Relaxed structures: La4N2Se3

In La4N2Se3, every Se atom was replaced by S or Te. Each began in the structure of La4N2Se3, and the atoms and the lattice relaxed within its symmetry.

La4N2Se3 (C2/c), relaxed in HSE06:
{"group": "C2/c", "cell": {"a": 13.358, "b": 10.341, "c": 6.619, "beta": 90.2}, "sites": [["La", "8f", 0.1267, 0.1824, 0.0294], ["La", "8f", 0.1648, 0.4226, 0.5763], ["N", "8f", 0.2057, 0.3748, 0.9163], ["Se", "4e", 0, 0.4026, 0.25], ["Se", "8f", 0.117, 0.1316, 0.5351]]}

La4N2Se3 (C2/c), relaxed in r2SCAN+SOC:
{"group": "C2/c", "cell": {"a": 13.393, "b": 10.375, "c": 6.624, "beta": 90.17}, "sites": [["La", "8f", 0.1262, 0.1819, 0.0291], ["La", "8f", 0.1647, 0.4226, 0.5758], ["N", "8f", 0.2058, 0.3745, 0.9165], ["Se", "4e", 0, 0.4028, 0.25], ["Se", "8f", 0.117, 0.1313, 0.5359]]}

La4N2S3 (C2/c), relaxed in HSE06:
{"group": "C2/c", "cell": {"a": 12.952, "b": 10.078, "c": 6.513, "beta": 90.61}, "sites": [["La", "8f", 0.1232, 0.1776, 0.4653], ["La", "8f", 0.1605, 0.4184, 0.9321], ["N", "8f", 0.2034, 0.3742, 0.5876], ["S", "4e", 0, 0.4022, 0.25], ["S", "8f", 0.118, 0.1304, 0.9761]]}

La4N2S3 (C2/c), relaxed in PBEsol:
{"group": "C2/c", "cell": {"a": 12.849, "b": 10.003, "c": 6.387, "beta": 91.12}, "sites": [["La", "8f", 0.1215, 0.1766, 0.4664], ["La", "8f", 0.1605, 0.4174, 0.9359], ["N", "8f", 0.2037, 0.3736, 0.5877], ["S", "4e", 0, 0.4017, 0.25], ["S", "8f", 0.1172, 0.1294, 0.9744]]}

La4N2S3 (C2/c), relaxed in r2SCAN+SOC:
{"group": "C2/c", "cell": {"a": 12.997, "b": 10.128, "c": 6.5, "beta": 90.67}, "sites": [["La", "8f", 0.1226, 0.1774, 0.4674], ["La", "8f", 0.1608, 0.4183, 0.9333], ["N", "8f", 0.2038, 0.374, 0.5874], ["S", "4e", 0, 0.4021, 0.25], ["S", "8f", 0.1177, 0.1302, 0.9721]]}

La4N2Te3 (C2/c), relaxed in PBEsol:
{"group": "C2/c", "cell": {"a": 13.945, "b": 10.619, "c": 6.773, "beta": 91.86}, "sites": [["La", "8f", 0.1313, 0.1897, 0.0264], ["La", "8f", 0.1723, 0.4296, 0.5891], ["N", "8f", 0.2088, 0.3748, 0.922], ["Te", "4e", 0, 0.4056, 0.25], ["Te", "8f", 0.1138, 0.1314, 0.5402]]}

La4N2Te3 (C2/c), relaxed in r2SCAN:
{"group": "C2/c", "cell": {"a": 14.111, "b": 10.78, "c": 6.92, "beta": 92.32}, "sites": [["La", "8f", 0.1324, 0.1905, 0.0251], ["La", "8f", 0.1725, 0.431, 0.5939], ["N", "8f", 0.2088, 0.3746, 0.9227], ["Te", "4e", 0, 0.4051, 0.25], ["Te", "8f", 0.1163, 0.1325, 0.5448]]}

La4N2Te3 (C2/c), relaxed in r2SCAN+SOC:
{"group": "C2/c", "cell": {"a": 14.11, "b": 10.777, "c": 6.919, "beta": 92.32}, "sites": [["La", "8f", 0.1324, 0.1905, 0.0251], ["La", "8f", 0.1725, 0.431, 0.5938], ["N", "8f", 0.2088, 0.3747, 0.9227], ["Te", "4e", 0, 0.4051, 0.25], ["Te", "8f", 0.1162, 0.1325, 0.5447]]}

La4N2Te3 (C2/c), held on the lattice of La4N2Se3, relaxed in HSE06:
{"group": "C2/c", "cell": {"a": 13.36, "b": 10.341, "c": 6.617, "beta": 90.18}, "sites": [["La", "8f", 0.128, 0.1882, 0.0311], ["La", "8f", 0.1713, 0.4252, 0.5828], ["N", "8f", 0.2077, 0.376, 0.9184], ["Te", "4e", 0, 0.4062, 0.25], ["Te", "8f", 0.1091, 0.1283, 0.5447]]}

La4N2Te3 (C2/c), held on the lattice of La4N2Se3, relaxed in PBEsol:
{"group": "C2/c", "cell": {"a": 13.248, "b": 10.245, "c": 6.503, "beta": 90.28}, "sites": [["La", "8f", 0.1269, 0.1874, 0.4683], ["La", "8f", 0.1712, 0.4239, 0.9215], ["N", "8f", 0.2078, 0.3756, 0.5821], ["Te", "4e", 0, 0.407, 0.25], ["Te", "8f", 0.1079, 0.1272, 0.9569]]}

La4N2Te3 (C2/c), held on the lattice of La4N2Se3, relaxed in r2SCAN:
{"group": "C2/c", "cell": {"a": 13.394, "b": 10.377, "c": 6.624, "beta": 90.17}, "sites": [["La", "8f", 0.1276, 0.1877, 0.0313], ["La", "8f", 0.1711, 0.4254, 0.583], ["N", "8f", 0.2076, 0.3756, 0.919], ["Te", "4e", 0, 0.4061, 0.25], ["Te", "8f", 0.1097, 0.1284, 0.5452]]}

La4N2Te3 (C2/c), held on the lattice of La4N2Se3, relaxed in r2SCAN+SOC:
{"group": "C2/c", "cell": {"a": 13.392, "b": 10.375, "c": 6.625, "beta": 90.18}, "sites": [["La", "8f", 0.1276, 0.1877, 0.0312], ["La", "8f", 0.1711, 0.4254, 0.5829], ["N", "8f", 0.2076, 0.3756, 0.919], ["Te", "4e", 0, 0.4061, 0.25], ["Te", "8f", 0.1097, 0.1284, 0.5452]]}
